Crystal record: Y2Pt4ZnPb3 (P-4m2)

Y2Pt4ZnPb3 was derived from Y2Pt4ZnGa3 (P-4m2) by replacing Ga by Pb.

r2SCAN: meta-GGA DFT (VASP), gave the structure
PBEsol: plane-wave DFT (VASP), relaxed for itself
SevenNet-0: machine-learned potential, relaxed for itself
LDA: plane-wave DFT (GPAW), relaxed for itself

Computing times, on virtual CPUs of a shared Intel Xeon server
Method | k-points | One run
r2SCAN (VASP) | 8×8×3 | not given
PBEsol (VASP) | 8×8×3 | not given
LDA (GPAW) | 8×8×3 | 2.5 min on 6 CPUs
SCAN (VASP) | 8×8×3 | not given
mBEEF (VASP) | 8×8×3 | not given
SevenNet-0 | n/a | under 1 s on 1 CPU
One run is the wall time to compute the 10-atom cell from scratch, at fixed geometry with those k-points, plus any analysis of its bands, orbitals and charges, which differs between methods.

A machine-learned potential finds that this structure, once disturbed, distorts and gains at least 119 meV per atom. Optical values are for the mean permittivity over polarisations, from direct transitions, broadened by 0.1 eV or more, and lack excitons, local fields and phonons. They have a k-mesh of their own (12×12×4), which can leave them a few per cent off. Free electrons have Gaussian fillings of 0.2 eV here, and an assumed damping of 0.1 eV. In tests on known metals, the reflectance of orange or red light was typically 5 points off, but up to 30 in coloured ones such as copper and gold. In tests on known crystals, the index and extinction at 193 nm were typically 0.1 off, and at times 0.6. The density of states is a broadened average over interpolated bands, and can be 20% or more from the value at the Fermi level itself.

The crystal is tetragonal (P-4m2). Its primitive cell in extended XYZ format, in Å:
10
Lattice="2.9314 0 2.9314 2.9314 0 -2.9314 0 12.6405 0" pbc="T T T"
Zn 2.931 6.32 0
Pb 0 6.32 0
Pb 1.466 10.85 -1.466
Pb 1.466 1.791 1.466
Y 1.466 3.535 -1.466
Y 1.466 9.105 1.466
Pt 0 0 0
Pt 2.931 0 0
Pt 1.466 8.167 -1.466
Pt 1.466 4.473 1.466

At 0 K, SevenNet-0 finds it unstable, with imaginary vibration at the zone centre (down to 40i cm⁻¹).

Property | r2SCAN | PBEsol | SevenNet-0 | LDA
Formation energy (eV/atom) | −0.548 | −0.451 | −0.490 | −0.484
Volume per atom (Å³) | 21.72 | 21.22 | 22.31 | 20.59
Reflectance at 589 nm (%) | 57.5 | 58.4 | n/a | n/a
Refractive index at 589 nm | 2.95 | 2.84 | n/a | n/a
Extinction coefficient at 193 nm | 1.99 | 2.10 | n/a | n/a
Density of states at E_F (states/eV per atom) | 0.49 | 0.50 | n/a | 0.51

It has no band gap in r2SCAN.